Relaxed structures: GaAlAsSb

One point defect at a time was put into GaAlAsSb: Ga vacancy (site 1 of 3); Sb vacancy (next to 2 Al and 4 Ga). The perfect cell has 24 atoms. Its lattice was held, and the atoms relaxed.

GaAlAsSb (Pmm2), relaxed in r2SCAN (VASP):
{"group": "Pmm2", "cell": {"a": 3.796, "b": 5.341, "c": 12.869}, "sites": [["Al", "1b", 0, 0.5, 0.3426], ["Al", "1c", 0.5, 0, 0.1207], ["Al", "1c", 0.5, 0, 0.8381], ["As", "1a", 0, 0, 0.6904], ["As", "1a", 0, 0, 0.9826], ["As", "1d", 0.5, 0.5, 0.8377], ["Ga", "1b", 0, 0.5, 0.695], ["Ga", "1b", 0, 0.5, 0.978], ["Ga", "1c", 0.5, 0, 0.559], ["Sb", "1a", 0, 0, 0.2876], ["Sb", "1d", 0.5, 0.5, 0.1684], ["Sb", "1d", 0.5, 0.5, 0.4998]]}

GaAlAsSb (Pmm2), relaxed in PBEsol (VASP):
{"group": "Pmm2", "cell": {"a": 3.701, "b": 5.39, "c": 12.675}, "sites": [["Al", "1b", 0, 0.5, 0.3418], ["Al", "1c", 0.5, 0, 0.126], ["Al", "1c", 0.5, 0, 0.8335], ["As", "1a", 0, 0, 0.6853], ["As", "1a", 0, 0, 0.9838], ["As", "1d", 0.5, 0.5, 0.8378], ["Ga", "1b", 0, 0.5, 0.6908], ["Ga", "1b", 0, 0.5, 0.9816], ["Ga", "1c", 0.5, 0, 0.5432], ["Sb", "1a", 0, 0, 0.3038], ["Sb", "1d", 0.5, 0.5, 0.1669], ["Sb", "1d", 0.5, 0.5, 0.5055]]}

A neutral Ga vacancy (site 1 of 3) in GaAlAsSb (Pmm2), 24-atom cell, relaxed in r2SCAN (VASP):
23
Lattice="-3.7962 5.3408 0 -3.7962 -5.3408 0 3.7962 0 12.8689" pbc="T T T"
Al -5.694 0 1.535
Al -1.898 0 1.535
Sb -2.239 -2.67 2.172
Sb -1.557 2.67 2.172
Sb -3.796 0.026 3.727
Sb 0 -0.026 3.727
Al -3.796 2.67 4.274
Al -3.796 -2.67 4.525
Sb -1.752 -2.67 6.388
Sb -2.044 2.67 6.388
Ga -1.898 0 7.218
Ga 1.898 0 7.218
Ga 0 -2.67 8.827
As -3.796 -0.174 8.867
As 0 0.174 8.867
Ga 0 2.67 9.322
As -1.736 -2.67 10.716
As -2.06 2.67 10.716
Al -1.898 0 10.851
Al 1.898 0 10.851
Ga 0 2.67 12.277
As 0 0.275 12.673
As 0 5.066 12.673

A neutral Ga vacancy (site 1 of 3) in GaAlAsSb (Pmm2), 24-atom cell, relaxed in PBEsol (VASP):
23
Lattice="-3.7006 5.3896 0 -3.7006 -5.3896 0 3.7006 0 12.6745" pbc="T T T"
Al -5.551 0 1.568
Al -1.85 0 1.568
Sb -2.111 -2.695 2.096
Sb -1.589 2.695 2.096
Sb -3.701 -0.002 3.863
Sb 0 0.002 3.863
Al -3.701 2.695 4.109
Al -3.701 -2.695 4.434
Sb -1.692 -2.695 6.34
Sb -2.009 2.695 6.34
Ga -1.85 0 6.902
Ga 1.85 0 6.902
Ga 0 -2.695 8.693
As -3.701 -0.185 8.678
As 0 0.185 8.678
Ga 0 2.695 9.157
As -1.65 -2.695 10.642
Al -1.85 0 10.608
Al 1.85 0 10.608
As -2.051 2.695 10.642
Ga 0 2.695 12.241
As 0 0.25 12.482
As 0 5.139 12.482

A neutral Sb vacancy (next to 2 Al and 4 Ga) in GaAlAsSb (Pmm2), 24-atom cell, relaxed in r2SCAN (VASP):
23
Lattice="-3.7962 5.3408 0 -3.7962 -5.3408 0 3.7962 0 12.8689" pbc="T T T"
Al -1.914 -0.101 1.252
Al -5.71 0.168 1.639
Sb -1.914 2.568 1.857
Sb -1.914 -2.457 2.625
Sb -4.25 0.105 4.235
Sb 0.423 0.105 4.235
Al -3.342 -2.423 5.133
Al -0.485 -2.423 5.133
Sb -1.914 2.312 6.483
Ga -1.914 -0.422 6.799
Ga -1.914 -4.383 6.92
As -3.786 -0.13 8.657
As -0.041 -0.13 8.657
Ga 0.229 -2.743 8.894
Ga -0.26 2.598 8.894
As -1.914 -2.817 10.437
Al -1.914 -0.071 10.532
Al 1.883 -0.104 10.519
As -1.914 2.636 10.924
Ga -0.266 -2.739 12.465
Ga 0.235 2.601 12.465
As -3.706 -0.052 12.631
As -0.121 -0.052 12.631

A neutral Sb vacancy (next to 2 Al and 4 Ga) in GaAlAsSb (Pmm2), 24-atom cell, relaxed in PBEsol (VASP):
23
Lattice="-3.7006 5.3896 0 -3.7006 -5.3896 0 3.7006 0 12.6745" pbc="T T T"
Al -1.865 0.005 1.409
Al -5.566 0.077 1.522
Sb -1.865 2.662 2.222
Sb -1.865 -2.566 2.387
Sb -4.06 0.096 4.075
Sb 0.329 0.096 4.075
Al -3.294 -2.496 4.944
Al -0.437 -2.496 4.944
Sb -1.865 2.304 6.42
Ga -1.865 -0.485 6.575
Ga -1.865 -4.419 6.765
As -3.715 -0.128 8.434
As -0.016 -0.128 8.434
Ga 0.178 -2.756 8.778
Ga -0.209 2.633 8.778
Al -1.865 -0.015 10.344
As -1.865 -2.819 10.364
Al 1.835 -0.108 10.383
As -1.865 2.647 10.769
As -3.678 -0.037 12.381
As -0.052 -0.037 12.381
Ga -0.197 -2.723 12.501
Ga 0.167 2.666 12.501
